Relaxed structures: PtZn3

Films of PtZn3 with (100) faces were cut to different thicknesses. Each has the bulk's composition, and bare surfaces. The in-plane lattice was held at the bulk's, and all atoms relaxed.

The (100) surface of PtZn3 (I4/mmm), 3.7 Å film, relaxed in r2SCAN:
8
Lattice="7.9695 0 0 0 3.7401 0 0 0 14.8644" pbc="T T F"
Zn 0 1.87 5.435
Zn 2.594 0 6.8
Zn 5.375 0 6.8
Pt 0 0 7.026
Pt 3.985 1.87 7.839
Zn 1.391 1.87 8.064
Zn 6.579 1.87 8.064
Zn 3.985 0 9.43

The (100) surface of PtZn3 (I4/mmm), 3.7 Å film, relaxed in PBEsol:
8
Lattice="7.9298 0 0 0 3.7242 0 0 0 14.8644" pbc="T T F"
Zn 0 1.862 5.472
Zn 2.57 0 6.772
Zn 5.36 0 6.772
Pt 0 0 7.065
Pt 3.965 1.862 7.799
Zn 1.395 1.862 8.092
Zn 6.535 1.862 8.092
Zn 3.965 0 9.392

The (100) surface of PtZn3 (I4/mmm), 5.6 Å film, relaxed in r2SCAN:
12
Lattice="7.9695 0 0 0 3.7401 0 0 0 16.7287" pbc="T T F"
Zn 2.117 0 6.415
Zn 5.852 0 6.415
Zn 0 1.87 6.531
Pt 3.985 1.87 6.639
Pt 0 0 8.364
Zn 3.985 0 8.364
Zn 1.956 1.87 8.364
Zn 6.014 1.87 8.364
Pt 3.985 1.87 10.09
Zn 0 1.87 10.198
Zn 2.117 0 10.314
Zn 5.852 0 10.314

The (100) surface of PtZn3 (I4/mmm), 5.6 Å film, relaxed in PBEsol:
12
Lattice="7.9298 0 0 0 3.7242 0 0 0 16.7287" pbc="T T F"
Zn 2.102 0 6.423
Zn 5.828 0 6.423
Zn 0 1.862 6.527
Pt 3.965 1.862 6.645
Pt 0 0 8.364
Zn 3.965 0 8.364
Zn 1.943 1.862 8.364
Zn 5.986 1.862 8.364
Pt 3.965 1.862 10.084
Zn 0 1.862 10.202
Zn 2.102 0 10.306
Zn 5.828 0 10.306

The (100) surface of PtZn3 (I4/mmm), 7.5 Å film, relaxed in r2SCAN:
16
Lattice="7.9695 0 0 0 3.7401 0 0 0 18.5931" pbc="T T F"
Zn 2.147 0 6.435
Zn 5.822 0 6.435
Zn 0 1.87 6.493
Pt 3.985 1.87 6.69
Pt 0 0 8.25
Zn 1.985 1.87 8.347
Zn 5.985 1.87 8.347
Zn 3.985 0 8.476
Zn 0 1.87 10.117
Zn 2 0 10.247
Zn 5.97 0 10.247
Pt 3.985 1.87 10.343
Pt 0 0 11.903
Zn 3.985 0 12.101
Zn 1.838 1.87 12.158
Zn 6.132 1.87 12.158

The (100) surface of PtZn3 (I4/mmm), 7.5 Å film, relaxed in PBEsol:
16
Lattice="7.9298 0 0 0 3.7242 0 0 0 18.5931" pbc="T T F"
Zn 2.129 0 6.441
Zn 5.801 0 6.441
Zn 0 1.862 6.497
Pt 3.965 1.862 6.696
Pt 0 0 8.27
Zn 1.971 1.862 8.351
Zn 5.958 1.862 8.351
Zn 3.965 0 8.471
Zn 0 1.862 10.122
Zn 1.993 0 10.243
Zn 5.936 0 10.243
Pt 3.965 1.862 10.323
Pt 0 0 11.897
Zn 3.965 0 12.096
Zn 1.836 1.862 12.152
Zn 6.094 1.862 12.152

The (100) surface of PtZn3 (I4/mmm), 9.3 Å film, relaxed in r2SCAN:
20
Lattice="7.9695 0 0 0 3.7401 0 0 0 20.4575" pbc="T T F"
Zn 2.16 0 6.421
Zn 5.81 0 6.421
Zn 0 1.87 6.536
Pt 3.985 1.87 6.671
Pt 0 0 8.324
Zn 1.96 1.87 8.338
Zn 6.01 1.87 8.338
Zn 3.985 0 8.423
Zn 1.968 0 10.229
Zn 6.002 0 10.229
Zn 0 1.87 10.229
Pt 3.985 1.87 10.229
Zn 3.985 0 12.034
Pt 0 0 12.133
Zn 1.96 1.87 12.119
Zn 6.01 1.87 12.119
Pt 3.985 1.87 13.786
Zn 0 1.87 13.922
Zn 2.16 0 14.037
Zn 5.81 0 14.037

The (100) surface of PtZn3 (I4/mmm), 9.3 Å film, relaxed in PBEsol:
20
Lattice="7.9298 0 0 0 3.7242 0 0 0 20.4575" pbc="T T F"
Zn 2.141 0 6.434
Zn 5.789 0 6.434
Zn 0 1.862 6.539
Pt 3.965 1.862 6.684
Pt 0 0 8.339
Zn 1.948 1.862 8.347
Zn 5.982 1.862 8.347
Zn 3.965 0 8.428
Zn 1.96 0 10.229
Zn 5.97 0 10.229
Zn 0 1.862 10.229
Pt 3.965 1.862 10.229
Zn 3.965 0 12.029
Pt 0 0 12.119
Zn 1.948 1.862 12.111
Zn 5.982 1.862 12.111
Pt 3.965 1.862 13.774
Zn 0 1.862 13.919
Zn 2.141 0 14.023
Zn 5.789 0 14.023
